Relaxed structures: Te

Biaxial strain was applied to pure Te in the (0001) plane. Positive strain is tensile. The atoms and the rest of the lattice relaxed, so that the only stress is the imposed one.

Te (P3121), +1.2% biaxial strain in the (0001) plane, relaxed in PBE+D3(BJ) (VASP):
{"group": "P3_121", "cell": {"a": 4.367, "c": 5.912}, "sites": [["Te", "3a", 0, 0.2831, "2/3"]]}

Te (P3121), +3.6% biaxial strain in the (0001) plane, relaxed in PBE+D3(BJ) (VASP):
{"group": "P3_121", "cell": {"a": 4.47, "c": 5.804}, "sites": [["Te", "3a", 0, 0.2785, "2/3"]]}

Te (P3121), +3.6% biaxial strain in the (0001) plane, other dimensions held, relaxed in PBE+D3(BJ) (VASP):
{"group": "P3_121", "cell": {"a": 4.47, "c": 5.967}, "sites": [["Te", "3a", 0, 0.2726, "2/3"]]}
